Na2NiV2O7 (P1)

The starting structure is that of Na2ZnV2O7 (P-421m), with Zn replaced by Ni.

Method
VASP relaxed the atoms and the lattice in PBE+U, with PBE PAW potentials (O, Na_pv, V_pv, Ni_pv), a 520 eV cutoff, Gaussian smearing of 0.05 eV, U = 3.25 eV on V d, U = 6.2 eV on Ni d and 3×3×5 k-points along the computed cell's own vectors. r2SCAN was run once at that geometry, with no U, from the same starting spins. The spins are collinear and spin–orbit coupling is left out, so no moment has an orbital part. An atom's moment is the part within a sphere round it, so the atoms' moments needn't add up to the cell's. In a test, such moments on V to Ni lay typically 0.2 to 0.4 μB from measured ordered moments. In a test, a search of spin orders like the one below ended with antiparallel spins for three in four known antiferromagnets, and with parallel ones for seven in eight ferromagnets.

Computing times, on virtual CPUs of a shared Intel Xeon server
Method | k-points | Work | Runs | Total CPU time
PBE+U (VASP) | 3×3×5 | 1 cell of 24 atoms, relaxed | 51 | 28 h
r2SCAN (VASP) | 3×3×5 | 1 cell of 24 atoms, fixed geometry | 1 | 1.7 h
A total includes any relaxation, mostly from another method's geometry, and further runs for band edges, spin states, other properties or references, whose cells and meshes can differ.

The relaxed crystal lies within 0.1 Å of the higher symmetry Cm. In a test of crystals so near a higher symmetry, about one in twenty had stopped over 1 meV per atom short of its minimum. The PBE+U formation energy is against the pure elements, each relaxed by the same method but with no U on V or Ni. It includes the fitted corrections of Wang et al. (2021) that the Materials Project uses: −0.687 eV for each O, −1.700 eV for each V and −2.541 eV for each Ni. In a test on known compounds, such values lay typically 0.05 eV per atom from measured enthalpies, and over 0.18 in one case of ten. It doesn't show whether the crystal is stable against other compounds.

Results
Net spin moment of the 24-atom cell: PBE+U gives 4.00 μB, r2SCAN gives 3.99 μB
Formation energy: PBE+U gives −2.153 eV/atom
Volume: PBE+U gives 15.35 Å³ per atom

In PBE+U the state given has parallel spins, and a gap at the computed k-points. Its spins started with sizes of 3 μB on V and 1 μB on Ni. The crystal was first relaxed from a start with parallel spins, and one other pattern of signs was then tried at that geometry. The first state was taken further. The other had antiparallel spins that cancel, and lay 44 meV per atom of Ni above it. An order that wasn't tried may lie lower. While the symmetry was kept, the lowest of these states had partly filled d levels and no gap. So it was relaxed again with no symmetry, which lets the d orbitals fill otherwise. That lowered it by 100 meV per atom, and gave the structure and values here. The orders weren't compared again. Any distortions of under 0.02 Å were then averaged out. The crystal started in the space group P-421m and ended in P1. That change may belong to this one state at 0 K, and need not be seen in a sample.

Structure
The crystal is triclinic, P1 (No. 1), with a = 5.146 Å, b = 8.464 Å, c = 8.464 Å, α = 87.7°, β = 89.6°, γ = 89.6°. These and the sites are of the conventional cell, and the computed one has 24 atoms.

Element | Site | Position | Spin moment in PBE+U (μB) | Spin moment in r2SCAN (μB)
O | 1a | 0.7608, 0.8630, 0.3630 | 0.02 | 0.04
O | 1a | 0.7916, 0.4870, 0.9876 | 0.00 | 0.00
O | 1a | 0.2054, 0.9056, 0.1699 | 0.03 | 0.06
O | 1a | 0.1811, 0.3306, 0.5945 | 0.02 | 0.06
O | 1a | 0.2586, 0.6354, 0.8633 | 0.00 | 0.01
O | 1a | 0.1820, 0.0932, 0.8312 | 0.02 | 0.06
O | 1a | 0.2583, 0.3618, 0.1358 | 0.00 | 0.01
O | 1a | 0.2124, 0.0005, 0.5013 | 0.00 | 0.00
O | 1a | 0.2047, 0.6691, 0.4050 | 0.03 | 0.06
O | 1a | 0.8043, 0.4089, 0.3221 | 0.02 | 0.04
O | 1a | 0.8137, 0.1674, 0.1136 | 0.02 | 0.04
O | 1a | 0.7449, 0.1316, 0.6330 | 0.01 | 0.03
O | 1a | 0.8151, 0.6140, 0.6678 | 0.02 | 0.04
O | 1a | 0.8039, 0.8211, 0.9104 | 0.02 | 0.04
Na | 1a | 0.4376, 0.3490, 0.8513 | 0.00 | 0.00
Na | 1a | 0.5382, 0.8495, 0.6580 | 0.00 | 0.00
Na | 1a | 0.5380, 0.1559, 0.3489 | 0.00 | 0.00
Na | 1a | 0.4571, 0.6490, 0.1485 | 0.00 | 0.00
V | 1a | 0.9321, 0.6417, 0.8554 | 0.01 | 0.00
V | 1a | 0.0866, 0.8582, 0.3585 | 0.02 | 0.00
V | 1a | 0.0706, 0.1408, 0.6416 | 0.02 | 0.01
V | 1a | 0.9318, 0.3545, 0.1423 | 0.01 | 0.00
Ni | 1a | 0.9771, 0.9957, 0.0053 | 1.79 | 1.67
Ni | 1a | 0.9772, 0.5049, 0.4962 | 1.79 | 1.67